Mg2Cd2HgTe5 (Cm)

The starting structure is that of CdTe (F-43m), with 2/5 of the Cd replaced by Mg and 1/5 of the Cd replaced by Hg in one ordered arrangement.

How was it computed?
VASP relaxed the cell in r2SCAN, with PBE PAW potentials (Mg, Cd, Te, Hg), a 450 eV cutoff, Gaussian smearing of 0.02 eV. That geometry also served for the hybrid HSE06 (VASP). A copy was also relaxed with PBEsol (VASP).

Computing times, on virtual CPUs of a shared Intel Xeon server
Method | k-points | One run
r2SCAN (VASP) | 6×6×6 | not given
r2SCAN (GPAW) | 6×6×6 | 20 min on 8 CPUs
PBEsol (VASP) | 6×6×6 | not given
TPSS (VASP) | 6×6×6 | not given
HSE06 (VASP) | 3×3×3 | not given
PBE0-1/3 (VASP) | 3×3×3 | not given
One run is the wall time to compute the 10-atom cell from scratch, at fixed geometry with those k-points, plus any analysis of its bands, orbitals and charges, which differs between methods.

Spin-orbit coupling is left out of the properties listed below, though the crystal holds Hg and Te.

What does the calculation predict?
Property | r2SCAN | HSE06 | PBEsol
Band gap (eV) | 1.39 | 1.75 | 0.92
Formation energy (eV/atom) | −0.682 | n/a | −0.503
Volume per atom (Å³) | 34.67 | n/a | 33.95
Harmonic-mean electron mass (m_e) | 0.131 | n/a | 0.090

In r2SCAN the gap is direct; the valence edge is mainly Te p; the conduction edge is mainly Te s and Hg s. PBE0-1/3 typically makes a semiconductor's gap 1.1 eV too wide. The hybrid PBE0-1/3 in the program VASP disagrees on the band gap, giving 2.81 eV.

What is known of its stability?
At 0 K, the machine-learned potential PET-MAD-S 1.6 finds no imaginary vibration in a supercell of 40 atoms.

Where are the atoms?
The crystal is monoclinic (Cm). Its primitive cell in fractional coordinates:
a, b, c = 4.624, 7.973, 10.305 Å; α, β, γ = 75.13°, 102.96°, 106.86°
Mg 0.5991 0.7971 0.4011
Mg 0.1979 0.5985 0.7972
Cd 0.0003 0.9995 0.0012
Cd 0.8007 0.4024 0.1991
Te 0.7972 0.1465 0.4479
Te 0.3976 0.9442 0.851
Te 0.0039 0.7523 0.2555
Te 0.6029 0.5549 0.6509
Te 0.2003 0.3547 0.046
Hg 0.4001 0.1999 0.6003